Computed properties of Ba3RhSbO7 (I4mm)

Ba3RhSbO7 was built from Ba3RhNbO7 (Cm; itself made from Sr3Ir2O7 by substitution) by replacing Nb by Sb.

How was it computed?
We optimised the atoms and lattice with plane-wave PBEsol in VASP, keeping the symmetry. We then ran r2SCAN (VASP) on the result. For comparison we relaxed it with the machine-learned potential MACE-MPA-0.

Computing times, on virtual CPUs of a shared server
Method | k-points | One run
PBEsol (VASP) | 7×7×7 | 2.2 min on 6 CPUs
r2SCAN (VASP) | 7×7×7 | 3.7 min on 8 CPUs
MACE-MPA-0 | n/a | under 1 s on 1 CPU
One run is the wall time to compute the 12-atom cell from scratch, at fixed geometry with those k-points, plus any analysis of its bands, orbitals and charges, which differs between methods.

The density of states is a broadened average over interpolated bands, and can be 20% or more from the value at the Fermi level itself. The orbitals' densities at the program's own Fermi level add up to more than the PBEsol density of states. Two such values in three are over 10% too low, and some by half.

Where are the atoms?
The crystal is tetragonal (I4mm). Its primitive cell in POSCAR format:
Ba3RhSbO7
1.0
0 0 4.0703
-4.0703 0 0
2.0351 -10.8386 -2.0351
O Sb Rh Ba
7 1 1 3
Direct
0.8052 0.8052 0.6104
0.1877 0.1877 0.3754
0.0042 0.0042 0.0083
0.4073 0.9073 0.8147
0.9073 0.4073 0.8147
0.5979 0.0979 0.1959
0.0979 0.5979 0.1959
0.0945 0.0945 0.1889
0.897 0.897 0.7941
0.4907 0.4907 0.9813
0.3214 0.3214 0.6428
0.6888 0.6888 0.3777

What is known of its stability?
At 0 K, MACE-MPA-0 finds no imaginary vibration in a supercell of 48 atoms.

What does the calculation predict?
Formation energy (eV/atom): PBEsol gives −2.091
Volume per atom (Å³): PBEsol gives 14.96, MACE-MPA-0 gives 15.80
Bulk modulus (GPa): MACE-MPA-0 gives 97
Density of states within 0.4 eV of E_F (states/eV per atom): PBEsol gives 0.25, r2SCAN gives 0.17

It has no band gap in PBEsol, and the states at the Fermi level are mainly Rh d and O p.